Relaxed structures: MoGeSi

Biaxial strain was applied to MoGeSi in the (001) plane. Positive strain is tensile. The atoms and the rest of the lattice relaxed, so that the only stress is the imposed one.

MoGeSi (I4mm), +1% biaxial strain in the (001) plane, relaxed in PBE (GPAW):
{"group": "I4mm", "cell": {"a": 3.31, "c": 8.051}, "sites": [["Ge", "2a", 0, 0, 0.6647], ["Mo", "2a", 0, 0, 0.9966], ["Si", "2a", 0, 0, 0.3387]]}

MoGeSi (I4mm), +2% biaxial strain in the (001) plane, relaxed in PBE (GPAW):
{"group": "I4mm", "cell": {"a": 3.343, "c": 8.021}, "sites": [["Ge", "2a", 0, 0, 0.6645], ["Mo", "2a", 0, 0, 0.9969], ["Si", "2a", 0, 0, 0.3386]]}

MoGeSi (I4mm), +3% biaxial strain in the (001) plane, relaxed in PBE (GPAW):
{"group": "I4mm", "cell": {"a": 3.376, "c": 7.995}, "sites": [["Ge", "2a", 0, 0, 0.6644], ["Mo", "2a", 0, 0, 0.9972], ["Si", "2a", 0, 0, 0.3384]]}

MoGeSi (I4mm), +3% biaxial strain in the (001) plane, other dimensions held, relaxed in PBE (GPAW):
{"group": "I4mm", "cell": {"a": 3.376, "c": 8.083}, "sites": [["Ge", "2a", 0, 0, 0.6642], ["Mo", "2a", 0, 0, 0.9967], ["Si", "2a", 0, 0, 0.3391]]}
